Relaxed structures: AuCuIn8

Films of AuCuIn8 with (010) faces were cut to different thicknesses. Each has the bulk's composition, and bare surfaces. Indices refer to the conventional cell of the ordered crystal (C222). The in-plane lattice was held at the bulk's, and all atoms relaxed.

AuCuIn8 (C222), relaxed in PBE (GPAW):
{"group": "C222", "cell": {"a": 6.331, "b": 12.169, "c": 6.454}, "sites": [["Au", "2a", 0, 0, 0], ["Cu", "2c", 0, 0.5, 0.5], ["In", "8l", 0.1705, 0.3685, 0.1862], ["In", "8l", 0.184, 0.1288, 0.6716]]}

The (010) surface of AuCuIn8 (C222), 6.1 Å film, relaxed in PBE (GPAW):
10
Lattice="6.453 0 0 0 6.3312 0 0 0 16.201" pbc="T T F"
In 1.144 1.036 6.538
In 5.309 5.295 6.538
In 4.287 2.045 6.552
In 2.166 4.286 6.552
Cu 3.226 0 8.101
Au 0 3.166 8.101
In 2.166 2.045 9.649
In 4.287 4.286 9.649
In 5.309 1.036 9.663
In 1.144 5.295 9.663

The (010) surface of AuCuIn8 (C222), 12.2 Å film, relaxed in PBE (GPAW):
20
Lattice="6.453 0 0 0 6.3312 0 0 0 22.3027" pbc="T T F"
In 1.191 1.048 6.584
In 4.298 2.017 6.593
In 2.155 4.315 6.593
In 5.262 5.283 6.584
Au 0 3.166 8.115
Cu 3.226 0 8.193
In 5.292 1.06 9.736
In 2.142 2.04 9.707
In 4.311 4.291 9.707
In 1.161 5.271 9.736
In 2.142 1.125 12.596
In 5.292 2.106 12.566
In 1.161 4.226 12.566
In 4.311 5.206 12.596
Cu 3.226 3.166 14.109
Au 0 0 14.188
In 4.298 1.149 15.71
In 1.191 2.118 15.719
In 5.262 4.214 15.719
In 2.155 5.182 15.71

The (010) surface of AuCuIn8 (C222), 18.3 Å film, relaxed in PBE (GPAW):
30
Lattice="6.453 0 0 0 6.3312 0 0 0 28.4043" pbc="T T F"
In 1.184 1.048 6.587
In 4.303 2.015 6.611
In 2.15 4.316 6.611
In 5.269 5.283 6.587
Au 0 3.166 8.119
Cu 3.226 0 8.187
In 5.289 1.064 9.742
In 2.128 2.028 9.722
In 4.325 4.303 9.722
In 1.164 5.267 9.742
In 2.12 1.172 12.636
In 5.259 2.08 12.602
In 1.194 4.251 12.602
In 4.333 5.16 12.636
Au 0 0 14.202
Cu 3.226 3.166 14.202
In 4.333 1.172 15.768
In 1.194 2.08 15.803
In 5.259 4.251 15.803
In 2.12 5.16 15.768
In 1.164 1.064 18.662
In 4.325 2.028 18.682
In 2.128 4.303 18.682
In 5.289 5.267 18.662
Cu 3.226 0 20.217
Au 0 3.166 20.286
In 5.269 1.048 21.817
In 2.15 2.015 21.793
In 4.303 4.316 21.793
In 1.184 5.283 21.817
